Computed properties of LiAg2NbS4 (P-42m)

This crystal was modelled from Li3NbS4 (P-43m) by replacing 66.7% of the Li by Ag in an ordered pattern.

How was it computed?
The geometry is from PBEsol (VASP, 520 eV cutoff) under symmetry constraints.

Computing times, on virtual CPUs of a shared server
Method | k-points | One run
PBEsol (VASP) | 4×4×4 | 2 min on 1 CPU
One run is the wall time to compute the 8-atom cell from scratch, at fixed geometry with those k-points, plus any analysis of its bands, orbitals and charges, which differs between methods.

The formation energy's elemental references include the S8 molecule.

Where are the atoms?
The crystal is tetragonal, P-42m (No. 111), with a = 5.865 Å, c = 6.097 Å. Its sites are Ag 2e (0, 1/2, 0); Li 1c (0, 0, 1/2); S 4n (0.222, 0.222, 0.771); Nb 1a (0, 0, 0).

What is known of its stability?
At 0 K, PBEsol finds no imaginary vibration at the zone centre.

What does the calculation predict?
Property | PBEsol
Band gap (eV) | 1.48
Formation energy (eV/atom) | −0.705
Volume per atom (Å³) | 26.22
Mean static permittivity | 5.0
Bulk modulus (GPa) | 21
Harmonic-mean electron mass (m_e) | 1.250
Mean electronic permittivity | 4.46
Shear modulus (GPa) | 11
Debye temperature from elasticity (K) | 196

In PBEsol the gap is indirect; the valence edge is mainly S p and Ag d; the conduction edge is mainly Nb d and S p.